Orthorhombic NaLi2Ba3SbBi2 from first principles

NaLi2Ba3SbBi2 was built from Na3Ba3SbBi2 (P-62m) by replacing 66.7% of the Na by Li in an ordered pattern.

The geometry is from PBEsol (GPAW, 550 eV cutoff) under symmetry constraints. Single-point runs followed with the hybrid DD-RSH-CAM (VASP). Values from the hybrid HSE06 (VASP) and the machine-learned potential MACE-MPA-0 follow a separate relaxation.

Computing times, on virtual CPUs of a shared Intel Xeon server
Method | k-points | One run
PBEsol (GPAW) | 4×4×5 | 2.7 min on 2 CPUs
DD-RSH-CAM (VASP) | 2×2×3 | not given
HSE06 (VASP) | 2×2×3 | not given
MACE-MPA-0 | n/a | under 1 s on 1 CPU
One run is the wall time to compute the 9-atom cell from scratch, at fixed geometry with those k-points, plus any analysis of its bands, orbitals and charges, which differs between methods. One run of DD-RSH-CAM (VASP) leaves out the run for its permittivity. Semilocal runs correct the energies, forces and stresses of HSE06 (VASP) for a coarse k-mesh, and a single run's time leaves them out.

Spin-orbit coupling is left out of the properties listed below, though the crystal holds Bi and Sb. DD-RSH-CAM is a range-separated dielectric-dependent hybrid on PBE, with full exact exchange at short range and a share 1/ε∞ at long range. Its range is here the published mean, and isn't fitted. By the cell's electronic permittivity in PBEsol, 1/ε∞ is 8.4%. The HSE06 k-mesh is coarse, which can put its gap about 0.05 eV off.

The crystal is orthorhombic (Amm2). Its primitive cell in extended XYZ format, in Å:
9
Lattice="8.4322 0 0 -4.2161 7.072 0 0 0 5.0193" pbc="T T T"
Na 1.934 0 0
Li 3.197 5.414 0
Li 7.413 1.658 0
Sb 8.311 0 2.51
Ba 4.933 0 2.51
Ba 1.801 2.959 2.51
Ba -2.416 4.113 2.51
Bi 0.062 4.648 0
Bi 4.278 2.424 0

Band gap (eV): PBEsol gives 0.56, HSE06 gives 1.19, DD-RSH-CAM gives 1.07
Formation energy (eV/atom): PBEsol gives −0.843, HSE06 gives −0.966, MACE-MPA-0 gives −0.800
Volume per atom (Å³): PBEsol gives 33.26, HSE06 gives 34.22, MACE-MPA-0 gives 34.69
Bulk modulus (GPa): PBEsol gives 28, MACE-MPA-0 gives 23
Harmonic-mean electron mass (m_e): PBEsol gives 0.268, HSE06 gives 0.260
Harmonic-mean hole mass (m_e): PBEsol gives 0.16, HSE06 gives 0.22
Shear modulus (GPa): PBEsol gives 18, MACE-MPA-0 gives 15
Debye temperature from elasticity (K): PBEsol gives 185, MACE-MPA-0 gives 171

In PBEsol the gap is direct; the valence edge is mainly Bi p; the conduction edge is mainly Ba d.

At 0 K, PBEsol finds no imaginary vibration at the zone centre.